V4C2AsP (P-6m2)

V4C2AsP was derived from V2CAs (P63/mmc) by making a 1 + 1 superlattice of As and P (0001) planes (on the ordered crystal's own axes).

Method
The geometry is from r2SCAN (VASP, 520 eV cutoff) under symmetry constraints. Single-point runs followed with WC (GPAW). Values from PBEsol (VASP) and the machine-learned potential PET-OMAD-S follow a separate relaxation.

Computing times, on virtual CPUs of a shared AMD EPYC server
Method | k-points | One run
r2SCAN (VASP) | 15×15×4 | not given
r2SCAN (GPAW) | 15×15×4 | 93 s on 8 CPUs
PBEsol (VASP) | 15×15×4 | not given
WC (GPAW) | 15×15×4 | 2.2 min on 4 CPUs
MS2 (GPAW) | 15×15×4 | 4.6 min on 6 CPUs
PET-OMAD-S | n/a | under 1 s on 1 CPU
One run is the wall time to compute the 8-atom cell from scratch, at fixed geometry with those k-points, plus any analysis of its bands, orbitals and charges, which differs between methods.

The formation energy's elemental references include diamond-cubic C and orthorhombic P. The density of states is a broadened average over interpolated bands, and can be 20% or more from the value at the Fermi level itself.

Structure
The crystal is hexagonal, P-6m2 (No. 187), with a = 3.087 Å, c = 11.066 Å. Its sites are C 2g (0, 0, 0.2446); V 2i (2/3, 1/3, 0.3371), 2h (1/3, 2/3, 0.1468); P 1e (2/3, 1/3, 0); As 1d (1/3, 2/3, 1/2).

Stability
At 0 K, PET-OMAD-S finds no imaginary vibration in a supercell of 32 atoms.

Properties
Method | Formation energy (eV/atom) | Volume per atom (Å³) | Bulk modulus (GPa) | Density of states within 0.4 eV of E_F (states/eV per atom)
r2SCAN | −0.732 | 11.41 | n/a | 0.49
PBEsol | −0.715 | 11.17 | n/a | 0.51
PET-OMAD-S | −0.717 | 11.15 | 210 | n/a
WC | n/a | n/a | n/a | 0.53

It has no band gap in r2SCAN, and the states at the Fermi level are mainly V d.

Experiment
A sample of this composition has been made, with a cell that fits P63/mmc (Rackl, 2020).